Relaxed structures: Al3PAs2

A uniaxial stress strained Al3PAs2 along [010]. Positive strain is tensile. Indices refer to the conventional cell of the ordered crystal (Cmc21). On the hexagonal axes of the simpler crystal in which P and As aren't told apart, [010] is of the type <10-10>. The atoms and the rest of the lattice relaxed, so that the only stress is the imposed one.

Al3PAs2 (Cmc21), relaxed in PBEsol (our DFT code):
{"group": "Cmc2_1", "cell": {"a": 11.864, "b": 6.85, "c": 6.497}, "sites": [["Al", "4a", 0, 0.3414, 0.9912], ["Al", "8b", 0.1625, 0.171, 0.5034], ["As", "8b", 0.1653, 0.1678, 0.1248], ["P", "4a", 0, 0.3363, 0.6243]]}

Al3PAs2 (Cmc21), relaxed in rSCAN (GPAW):
{"group": "Cmc2_1", "cell": {"a": 11.87, "b": 6.853, "c": 6.506}, "sites": [["Al", "4a", 0, 0.3413, 0.0086], ["Al", "8b", 0.1626, 0.171, 0.4969], ["As", "8b", 0.1654, 0.1678, 0.875], ["P", "4a", 0, 0.3362, 0.3756]]}

Al3PAs2 (Cmc21), -1.5% uniaxial strain along [010], relaxed in PBEsol (our DFT code):
{"group": "Cmc2_1", "cell": {"a": 11.929, "b": 6.747, "c": 6.512}, "sites": [["Al", "4a", 0, 0.3419, 0.0094], ["Al", "8b", 0.1625, 0.1704, 0.4972], ["As", "8b", 0.1654, 0.171, 0.8746], ["P", "4a", 0, 0.3334, 0.3751]]}

Al3PAs2 (Cmc21), -1.5% uniaxial strain along [010], relaxed in rSCAN (GPAW):
{"group": "Cmc2_1", "cell": {"a": 11.931, "b": 6.75, "c": 6.52}, "sites": [["Al", "4a", 0, 0.3417, 0.0092], ["Al", "8b", 0.1626, 0.1705, 0.4974], ["As", "8b", 0.1654, 0.1707, 0.8745], ["P", "4a", 0, 0.3336, 0.375]]}

Al3PAs2 (Cmc21), +1.5% uniaxial strain along [010], relaxed in PBEsol (our DFT code):
{"group": "Cmc2_1", "cell": {"a": 11.805, "b": 6.953, "c": 6.48}, "sites": [["Al", "4a", 0, 0.3409, 0.9919], ["Al", "8b", 0.1625, 0.1716, 0.504], ["As", "8b", 0.1653, 0.165, 0.1242], ["P", "4a", 0, 0.3389, 0.6237]]}

Al3PAs2 (Cmc21), +1.5% uniaxial strain along [010], relaxed in rSCAN (GPAW):
{"group": "Cmc2_1", "cell": {"a": 11.814, "b": 6.955, "c": 6.491}, "sites": [["Al", "4a", 0, 0.341, 0.992], ["Al", "8b", 0.1626, 0.1714, 0.5036], ["As", "8b", 0.1653, 0.1653, 0.1244], ["P", "4a", 0, 0.3385, 0.6239]]}

Al3PAs2 (Cmc21), +3% uniaxial strain along [010], relaxed in PBEsol (our DFT code):
{"group": "Cmc2_1", "cell": {"a": 11.752, "b": 7.055, "c": 6.461}, "sites": [["Al", "4a", 0, 0.3404, 0.9925], ["Al", "8b", 0.1625, 0.1722, 0.5045], ["As", "8b", 0.1652, 0.1625, 0.1236], ["P", "4a", 0, 0.3413, 0.6232]]}

Al3PAs2 (Cmc21), +3% uniaxial strain along [010], relaxed in rSCAN (GPAW):
{"group": "Cmc2_1", "cell": {"a": 11.764, "b": 7.058, "c": 6.475}, "sites": [["Al", "4a", 0, 0.3407, 0.9926], ["Al", "8b", 0.1626, 0.1718, 0.5041], ["As", "8b", 0.1653, 0.1631, 0.1239], ["P", "4a", 0, 0.3406, 0.6234]]}

Al3PAs2 (Cmc21), +3% uniaxial strain along [010], other dimensions held, relaxed in PBEsol (our DFT code):
{"group": "Cmc2_1", "cell": {"a": 11.864, "b": 7.055, "c": 6.497}, "sites": [["Al", "4a", 0, 0.3408, 0.9924], ["Al", "8b", 0.1625, 0.1719, 0.5045], ["As", "8b", 0.1652, 0.1639, 0.1237], ["P", "4a", 0, 0.3399, 0.6232]]}

Al3PAs2 (Cmc21), +3% uniaxial strain along [010], other dimensions held, relaxed in rSCAN (GPAW):
{"group": "Cmc2_1", "cell": {"a": 11.87, "b": 7.058, "c": 6.506}, "sites": [["Al", "4a", 0, 0.3409, 0.9925], ["Al", "8b", 0.1626, 0.1716, 0.5041], ["As", "8b", 0.1653, 0.1642, 0.1239], ["P", "4a", 0, 0.3395, 0.6234]]}
